Relaxed structures: Mn2Co4TlGa

In Mn2Co4TlGa, every Mn atom was replaced by Fe or Re. Each began in the structure of Mn2Co4TlGa, and the atoms and the lattice relaxed within its symmetry.

Re2Co4TlGa (R-3m), held on the lattice of Mn2Co4TlGa, spin-polarized, relaxed in PBE:
{"group": "R-3m", "cell": {"a": 4.145, "c": 20.635}, "sites": [["Co", "6c", 0, 0, 0.1111], ["Co", "6c", 0, 0, 0.368], ["Ga", "3a", 0, 0, 0], ["Re", "6c", 0, 0, 0.2501], ["Tl", "3b", 0, 0, 0.5]]}
